Relaxed structures: ZrTiPd

Films of ZrTiPd were cut with (001) or (100) faces. Each has the bulk's composition, and bare surfaces. Indices refer to the conventional cell of the ordered crystal (P4/nmm). The in-plane lattice was held at the bulk's, and all atoms relaxed.

ZrTiPd (P4/nmm), relaxed in PBEsol (Quantum ESPRESSO):
{"group": "P4/nmm", "origin": 2, "cell": {"a": 3.172, "c": 10.424}, "sites": [["Pd", "2c", 0.25, 0.25, 0.2776], ["Ti", "2c", 0.25, 0.25, 0.5793], ["Zr", "2c", 0.25, 0.25, 0.8978]]}

ZrTiPd (P4/nmm), relaxed in BEEF-vdW (VASP):
{"group": "P4/nmm", "origin": 2, "cell": {"a": 3.206, "c": 10.714}, "sites": [["Pd", "2c", 0.25, 0.25, 0.278], ["Ti", "2c", 0.25, 0.25, 0.5783], ["Zr", "2c", 0.25, 0.25, 0.8993]]}

The (001) surface of ZrTiPd (P4/nmm), 10.5 Å film, relaxed in r2SCAN (VASP):
6
Lattice="3.1956 0 0 0 3.1956 0 0 0 21.3492" pbc="T T F"
Zr 1.598 0 6.484
Pd 0 1.598 8.301
Ti 1.598 0 9.831
Ti 0 1.598 11.518
Pd 1.598 0 13.049
Zr 0 1.598 14.865

The (001) surface of ZrTiPd (P4/nmm), 10.5 Å film, relaxed in PBEsol (Quantum ESPRESSO):
6
Lattice="3.1722 0 0 0 3.1722 0 0 0 21.3492" pbc="T T F"
Zr 1.586 0 6.563
Pd 0 1.586 8.338
Ti 1.586 0 9.849
Ti 0 1.586 11.5
Pd 1.586 0 13.011
Zr 0 1.586 14.787

The (001) surface of ZrTiPd (P4/nmm), 10.5 Å film, relaxed in BEEF-vdW (VASP):
6
Lattice="3.2051 0 0 0 3.2051 0 0 0 21.3492" pbc="T T F"
Zr 1.603 0 6.412
Pd 0 1.603 8.279
Ti 1.603 0 9.832
Ti 0 1.603 11.517
Pd 1.603 0 13.07
Zr 0 1.603 14.937

The (100) surface of ZrTiPd (P4/nmm), 7.9 Å film, relaxed in r2SCAN (VASP):
15
Lattice="3.1956 0 0 0 10.5764 0 0 0 19.3205" pbc="T T F"
Pd 1.598 7.531 6.525
Zr 1.598 1.044 6.626
Ti 1.598 4.553 6.644
Zr 0 9.379 7.929
Pd 0 3.044 7.995
Ti 0 6.193 8.129
Zr 1.598 0.916 9.66
Ti 1.598 4.439 9.66
Pd 1.598 7.777 9.66
Ti 0 6.193 11.191
Pd 0 3.044 11.325
Zr 0 9.379 11.392
Zr 1.598 1.044 12.695
Ti 1.598 4.553 12.677
Pd 1.598 7.531 12.796

The (100) surface of ZrTiPd (P4/nmm), 7.9 Å film, relaxed in PBEsol (Quantum ESPRESSO):
15
Lattice="3.1722 0 0 0 10.4251 0 0 0 19.3205" pbc="T T F"
Pd 1.586 7.416 6.529
Ti 1.586 4.495 6.648
Zr 1.586 1.041 6.667
Zr 0 9.24 7.937
Pd 0 2.998 8.038
Ti 0 6.096 8.133
Zr 1.586 0.91 9.66
Ti 1.586 4.389 9.66
Pd 1.586 7.653 9.66
Ti 0 6.096 11.187
Pd 0 2.998 11.282
Zr 0 9.24 11.383
Zr 1.586 1.041 12.653
Ti 1.586 4.495 12.673
Pd 1.586 7.416 12.791

The (100) surface of ZrTiPd (P4/nmm), 7.9 Å film, relaxed in BEEF-vdW (VASP):
15
Lattice="3.2051 0 0 0 10.7172 0 0 0 19.3205" pbc="T T F"
Pd 1.603 7.621 6.451
Zr 1.603 1.045 6.626
Ti 1.603 4.647 6.626
Zr 0 9.512 7.915
Pd 0 3.069 8.014
Ti 0 6.268 8.121
Zr 1.603 0.918 9.66
Ti 1.603 4.522 9.66
Pd 1.603 7.878 9.66
Ti 0 6.268 11.2
Pd 0 3.069 11.307
Zr 0 9.512 11.405
Zr 1.603 1.045 12.694
Ti 1.603 4.647 12.695
Pd 1.603 7.621 12.869
